Relaxed structures: Ag5CuIn2

A uniaxial stress strained Ag5CuIn2 along [010]. Positive strain is tensile. Indices refer to the conventional cell of the ordered crystal (Pmm2). The atoms and the rest of the lattice relaxed, so that the only stress is the imposed one.

Ag5CuIn2 (Pmm2), +1% uniaxial strain along [010], relaxed in PBE (VASP):
{"group": "Pmm2", "cell": {"a": 4.769, "b": 5.96, "c": 5.151}, "sites": [["Ag", "1c", 0.5, 0, 0.6758], ["Ag", "2g", 0, 0.257, 0.8383], ["Ag", "2h", 0.5, 0.2556, 0.1664], ["Cu", "1b", 0, 0.5, 0.3282], ["In", "1a", 0, 0, 0.3343], ["In", "1d", 0.5, 0.5, 0.6522]]}

Ag5CuIn2 (Pmm2), +2% uniaxial strain along [010], relaxed in PBE (VASP):
{"group": "Pmm2", "cell": {"a": 4.755, "b": 6.019, "c": 5.124}, "sites": [["Ag", "1c", 0.5, 0, 0.6774], ["Ag", "2g", 0, 0.2576, 0.8366], ["Ag", "2h", 0.5, 0.2563, 0.1682], ["Cu", "1b", 0, 0.5, 0.3267], ["In", "1a", 0, 0, 0.3321], ["In", "1d", 0.5, 0.5, 0.6543]]}

Ag5CuIn2 (Pmm2), +3% uniaxial strain along [010], relaxed in PBE (VASP):
{"group": "Pmm2", "cell": {"a": 4.742, "b": 6.078, "c": 5.094}, "sites": [["Ag", "1c", 0.5, 0, 0.6791], ["Ag", "2g", 0, 0.2582, 0.8344], ["Ag", "2h", 0.5, 0.257, 0.1702], ["Cu", "1b", 0, 0.5, 0.3255], ["In", "1a", 0, 0, 0.3293], ["In", "1d", 0.5, 0.5, 0.657]]}

Ag5CuIn2 (Pmm2), +3% uniaxial strain along [010], other dimensions held, relaxed in PBE (VASP):
{"group": "Pmm2", "cell": {"a": 4.781, "b": 6.078, "c": 5.176}, "sites": [["Ag", "1c", 0.5, 0, 0.6785], ["Ag", "2g", 0, 0.258, 0.8373], ["Ag", "2h", 0.5, 0.2568, 0.1678], ["Cu", "1b", 0, 0.5, 0.3256], ["In", "1a", 0, 0, 0.3327], ["In", "1d", 0.5, 0.5, 0.653]]}
